Relaxed structures: InN

Films of InN with (110) faces were cut to different thicknesses. Each has the bulk's composition, and bare surfaces. The in-plane lattice was held at the bulk's, and all atoms relaxed.

The (110) surface of InN (F-43m), 3.6 Å film, relaxed in PBE (GPAW):
4
Lattice="3.5629 0 0 0 5.0386 0 0 0 14.7861" pbc="T T F"
N 0 3.637 6.484
In 1.781 2.661 6.861
In 0 0.142 7.925
N 1.781 1.118 8.302

The (110) surface of InN (F-43m), 5.4 Å film, relaxed in PBE (GPAW):
6
Lattice="3.5629 0 0 0 5.0386 0 0 0 16.5721" pbc="T T F"
N 0 3.714 6.447
In 1.781 2.665 6.655
N 1.781 1.164 8.286
In 0 4.973 8.286
In 1.781 2.665 9.917
N 0 3.714 10.125

The (110) surface of InN (F-43m), 7.1 Å film, relaxed in PBE (GPAW):
8
Lattice="3.5629 0 0 0 5.0386 0 0 0 18.3582" pbc="T T F"
N 0 3.726 6.455
In 1.781 2.682 6.717
In 0 4.998 8.221
N 1.781 1.192 8.288
In 1.781 2.478 10.137
N 0 3.711 10.07
In 0 0.162 11.641
N 1.781 1.206 11.903

The (110) surface of InN (F-43m), 8.9 Å film, relaxed in PBE (GPAW):
10
Lattice="3.5629 0 0 0 5.0386 0 0 0 20.1442" pbc="T T F"
N 0 3.743 6.455
In 1.781 2.701 6.702
N 1.781 1.198 8.275
In 0 4.997 8.251
In 1.781 2.476 10.072
N 0 3.74 10.072
N 1.781 1.198 11.869
In 0 4.997 11.893
In 1.781 2.701 13.443
N 0 3.743 13.689
